Relaxed structures: PdGeS4

In PdGeS4, a fraction x of the Pd atoms was replaced by Pt. Every composition used one cell of 12 atoms with 2 of these sites, and the atoms and the lattice relaxed.

PdGeS4 (P2/m), relaxed in HSE06+D3 (VASP):
{"group": "P2/m", "cell": {"a": 5.66, "b": 3.438, "c": 5.932, "beta": 91.4}, "sites": [["Ge", "1f", 0, 0.5, 0.5], ["Pd", "1a", 0, 0, 0], ["S", "2m", 0.2358, 0, 0.3353], ["S", "2n", 0.2255, 0.5, 0.8384]]}

PdGeS4 (P2/m), relaxed in r2SCAN+D3(BJ) (VASP):
{"group": "P2/m", "cell": {"a": 5.525, "b": 3.456, "c": 5.969, "beta": 91.36}, "sites": [["Ge", "1f", 0, 0.5, 0.5], ["Pd", "1a", 0, 0, 0], ["S", "2m", 0.2437, 0, 0.3355], ["S", "2n", 0.233, 0.5, 0.8376]]}

PdPtGe2S8 (C2/m), relaxed in HSE06+D3 (VASP):
{"group": "C2/m", "cell": {"a": 11.323, "b": 6.9, "c": 8.12, "beta": 132.95}, "sites": [["Ge", "4f", 0.25, 0.25, 0.5], ["Pd", "2b", 0, 0.5, 0], ["Pt", "2a", 0, 0, 0], ["S", "4i", 0.049, 0.5, 0.3343], ["S", "4i", 0.0499, 0, 0.3337], ["S", "8j", 0.193, 0.2497, 0.1616]]}

PdPtGe2S8 (C2/m), relaxed in rev-vdW-DF2 (Quantum ESPRESSO):
{"group": "C2/m", "cell": {"a": 10.8, "b": 7.014, "c": 8.008, "beta": 131.07}, "sites": [["Ge", "4f", 0.25, 0.25, 0.5], ["Pd", "2b", 0, 0.5, 0], ["Pt", "2a", 0, 0, 0], ["S", "4i", 0.0405, 0.5, 0.334], ["S", "4i", 0.0414, 0, 0.3324], ["S", "8j", 0.1994, 0.2491, 0.1601]]}

PdPtGe2S8 (C2/m), relaxed in r2SCAN+D3(BJ) (VASP):
{"group": "C2/m", "cell": {"a": 11.079, "b": 6.934, "c": 8.065, "beta": 132.17}, "sites": [["Ge", "4f", 0.25, 0.25, 0.5], ["Pd", "2b", 0, 0.5, 0], ["Pt", "2a", 0, 0, 0], ["S", "4i", 0.0454, 0.5, 0.3345], ["S", "4i", 0.0462, 0, 0.3334], ["S", "8j", 0.1968, 0.2494, 0.1622]]}

PdPtGe2S8 (C2/m), relaxed in LDA (SIESTA) (doubtful: it relaxed to a cell whose proportions differ from the given one's by over 8%):
{"group": "C2/m", "cell": {"a": 9.973, "b": 6.983, "c": 7.741, "beta": 129.21}, "sites": [["Ge", "4f", 0.25, 0.25, 0.5], ["Pd", "2b", 0, 0.5, 0], ["Pt", "2a", 0, 0, 0], ["S", "4i", 0.0297, 0.5, 0.3312], ["S", "4i", 0.0312, 0, 0.3299], ["S", "8j", 0.2075, 0.2495, 0.1594]]}

PtGeS4 (P2/m), relaxed in HSE06+D3 (VASP):
{"group": "P2/m", "cell": {"a": 5.665, "b": 3.463, "c": 5.955, "beta": 91.1}, "sites": [["Ge", "1f", 0, 0.5, 0.5], ["Pt", "1a", 0, 0, 0], ["S", "2m", 0.2344, 0, 0.3328], ["S", "2n", 0.2231, 0.5, 0.8387]]}

PtGeS4 (P2/m), relaxed in rev-vdW-DF2 (Quantum ESPRESSO):
{"group": "P2/m", "cell": {"a": 5.44, "b": 3.514, "c": 6.041, "beta": 91.19}, "sites": [["Ge", "1f", 0, 0.5, 0.5], ["Pt", "1a", 0, 0, 0], ["S", "2m", 0.2488, 0, 0.3316], ["S", "2n", 0.2359, 0.5, 0.8406]]}

PtGeS4 (P2/m), relaxed in r2SCAN+D3(BJ) (VASP):
{"group": "P2/m", "cell": {"a": 5.555, "b": 3.479, "c": 5.986, "beta": 91.07}, "sites": [["Ge", "1f", 0, 0.5, 0.5], ["Pt", "1a", 0, 0, 0], ["S", "2m", 0.2411, 0, 0.3326], ["S", "2n", 0.2297, 0.5, 0.8384]]}

PtGeS4 (P2/m), relaxed in LDA (SIESTA) (doubtful: it relaxed to a cell whose proportions differ from the given one's by over 8%):
{"group": "P2/m", "cell": {"a": 5.099, "b": 3.488, "c": 5.991, "beta": 90.95}, "sites": [["Ge", "1f", 0, 0.5, 0.5], ["Pt", "1a", 0, 0, 0], ["S", "2m", 0.2636, 0, 0.3298], ["S", "2n", 0.2504, 0.5, 0.8414]]}
